Relaxed structures: SrEuSi4

Superlattices of SrEuSi4 and SrScSi4 were built with (001) interfaces. Each has n planes of Eu and then n of Sc, and n was varied. Each stands free: its atoms and lattice relaxed, so the two kinds of layer share one in-plane lattice. The two pure crystals are given unstrained, in the same structure.

SrEuSi4 (I-4m2), spin-polarized, relaxed in r2SCAN (VASP):
{"group": "I-4m2", "cell": {"a": 4.36, "c": 13.705}, "sites": [["Eu", "2c", 0, 0.5, 0.25], ["Si", "4e", 0, 0, 0.4144], ["Si", "4f", 0, 0.5, 0.6668], ["Sr", "2a", 0, 0, 0]]}
